Relaxed structures: Sr2HfTiO6

In Sr2HfTiO6, a fraction x of the Sr atoms was replaced by Pb. Every composition used one cell of 10 atoms with 2 of these sites, and the atoms and the lattice relaxed.

Sr2HfTiO6 (P4/mmm), unstable to distortion according to a learned potential, relaxed in PBEsol (GPAW):
{"group": "P4/mmm", "cell": {"a": 5.654, "c": 4.033}, "sites": [["Hf", "1a", 0, 0, 0], ["O", "1b", 0, 0, 0.5], ["O", "1d", 0.5, 0.5, 0.5], ["O", "4j", 0.2572, 0.2572, 0], ["Sr", "2e", 0, 0.5, 0.5], ["Ti", "1c", 0.5, 0.5, 0]]}

SrPbHfTiO6 (Pmmm), unstable to distortion according to a learned potential, relaxed in PBEsol (GPAW):
{"group": "Pmmm", "cell": {"a": 4.044, "b": 5.648, "c": 5.678}, "sites": [["Hf", "1g", 0, 0.5, 0.5], ["O", "1b", 0.5, 0, 0], ["O", "1h", 0.5, 0.5, 0.5], ["O", "4u", 0, 0.2458, 0.2394], ["Pb", "1d", 0.5, 0, 0.5], ["Sr", "1f", 0.5, 0.5, 0], ["Ti", "1a", 0, 0, 0]]}

Pb2HfTiO6 (P4/mmm), unstable to distortion according to a learned potential, relaxed in PBEsol (GPAW):
{"group": "P4/mmm", "cell": {"a": 5.674, "c": 4.052}, "sites": [["Hf", "1a", 0, 0, 0], ["O", "1b", 0, 0, 0.5], ["O", "1d", 0.5, 0.5, 0.5], ["O", "4j", 0.2576, 0.2576, 0], ["Pb", "2e", 0, 0.5, 0.5], ["Ti", "1c", 0.5, 0.5, 0]]}
